Relaxed structures: SnSi5Ge5C

In SnSi5Ge5C, one Si atom in 10 (site 1 of 5) was replaced by Al, In or Sb. All runs used one cell of 24 atoms, in which the atoms and the lattice relaxed.

Al substituting for Si (site 1 of 5) in SnSi5Ge5C (Pm), 1 in 10, relaxed in PBEsol:
24
Lattice="0 -7.5893 0 6.6887 3.7946 0.0011 -0.0282 -3.7946 9.5872" pbc="T T T"
Ge 3.377 -5.704 2.298
Ge 6.66 -3.795 2.307
Ge 3.377 -1.885 2.298
Ge 6.651 0 2.298
Si 1.118 -5.698 3.101
Si 1.118 -1.892 3.101
Si 4.481 -3.795 3.171
Si 4.481 0 3.234
Ge 1.193 -5.686 5.506
Ge 4.311 -3.795 5.502
Ge 1.193 -1.903 5.506
Ge 4.387 0 5.604
Si 2.222 -7.589 6.433
Si 2.211 -3.795 6.456
Sn 5.604 -5.63 6.764
Sn 5.604 -1.959 6.764
Ge 2.227 -7.589 8.827
Ge 2.163 -3.795 8.825
C 5.477 -5.559 8.973
C 5.477 -2.03 8.973
Al 6.351 -7.589 9.457
Si 3.592 -5.626 9.469
Si 6.351 -3.795 9.486
Si 3.592 -1.963 9.469

In substituting for Si (site 1 of 5) in SnSi5Ge5C (Pm), 1 in 10, relaxed in PBEsol:
24
Lattice="0 -7.6787 0 6.7279 3.8393 0.0011 -0.0283 -3.8393 9.6094" pbc="T T T"
Ge 3.405 -5.786 2.3
Ge 3.405 -1.893 2.3
Ge 6.69 0 2.297
Ge 6.716 -3.839 2.456
Si 1.139 -5.74 3.132
Si 1.139 -1.939 3.132
Si 4.482 -3.839 3.159
Si 4.515 0 3.252
Ge 1.199 -5.756 5.545
Ge 4.308 -3.839 5.483
Ge 1.199 -1.923 5.545
Ge 4.426 0 5.634
Si 2.246 -7.679 6.443
Si 2.219 -3.839 6.46
Sn 5.613 -5.666 6.756
Sn 5.613 -2.012 6.756
Ge 2.249 -7.679 8.846
Ge 2.255 -3.839 8.81
C 5.461 -5.514 8.947
C 5.461 -2.165 8.947
In 6.434 -7.679 9.501
Si 3.616 -5.683 9.482
Si 6.361 -3.839 9.491
Si 3.616 -1.996 9.482

Sb substituting for Si (site 1 of 5) in SnSi5Ge5C (Pm), 1 in 10, relaxed in PBEsol:
24
Lattice="0 -7.8916 0 6.6808 3.9458 0.0008 -0.0286 -3.9458 9.5016" pbc="T T T"
Ge 3.408 -5.966 2.31
Ge 3.408 -1.926 2.31
Ge 6.657 0 2.297
Ge 0.01 -7.892 2.385
Si 1.13 -5.9 3.081
Si 4.434 -3.946 3.097
Si 1.13 -1.992 3.081
Si 4.494 0 3.268
Ge 4.301 -3.946 5.431
Ge 1.18 -5.95 5.497
Ge 1.18 -1.942 5.497
Ge 4.443 0 5.652
Si 2.159 -3.946 6.306
Si 2.242 -7.892 6.366
Sn 5.54 -5.805 6.663
Sn 5.54 -2.087 6.663
Ge 2.275 -3.946 8.675
Ge 2.262 -7.892 8.764
C 5.41 -5.53 8.85
C 5.41 -2.361 8.85
Sb 6.296 -7.892 9.272
Si 3.591 -5.829 9.405
Si 6.331 -3.946 9.412
Si 3.591 -2.063 9.405
